Relaxed structures: LiFeO3

In LiFeO3, every Li atom was replaced by Na or K. Each began in the structure of LiFeO3, and the atoms and the lattice relaxed within its symmetry.

LiFeO3 (R-3), spin-polarized, relaxed in r2SCAN (VASP):
{"group": "R-3", "cell": {"a": 4.823, "c": 13.768}, "sites": [["Fe", "6c", 0, 0, 0.3399], ["Li", "6c", 0, 0, 0.1388], ["O", "18f", 0.0082, 0.6304, 0.925]]}

LiFeO3 (R-3), spin-polarized, relaxed in PBEsol (VASP):
{"group": "R-3", "cell": {"a": 4.823, "c": 13.71}, "sites": [["Fe", "6c", 0, 0, 0.3395], ["Li", "6c", 0, 0, 0.1384], ["O", "18f", 0.0077, 0.6279, 0.9251]]}

LiFeO3 (R-3), spin-polarized, relaxed in HSE06 (VASP):
{"group": "R-3", "cell": {"a": 4.827, "c": 13.953}, "sites": [["Fe", "6c", 0, 0, 0.3385], ["Li", "6c", 0, 0, 0.1349], ["O", "18f", 0.0078, 0.3795, 0.9264]]}

NaFeO3 (R-3), spin-polarized, relaxed in r2SCAN (VASP):
{"group": "R-3", "cell": {"a": 4.947, "c": 15.46}, "sites": [["Fe", "6c", 0, 0, 0.337], ["Na", "6c", 0, 0, 0.1419], ["O", "18f", 0.005, 0.6116, 0.9329]]}

NaFeO3 (R-3), spin-polarized, relaxed in HSE06 (VASP):
{"group": "R-3", "cell": {"a": 4.959, "c": 15.657}, "sites": [["Fe", "6c", 0, 0, 0.3361], ["Na", "6c", 0, 0, 0.1395], ["O", "18f", 0.0051, 0.6087, 0.9339]]}

KFeO3 (R-3), spin-polarized, relaxed in HSE06 (VASP):
{"group": "R-3", "cell": {"a": 5.071, "c": 17.991}, "sites": [["Fe", "6c", 0, 0, 0.3343], ["K", "6c", 0, 0, 0.1378], ["O", "18f", 0.0022, 0.5929, 0.942]]}
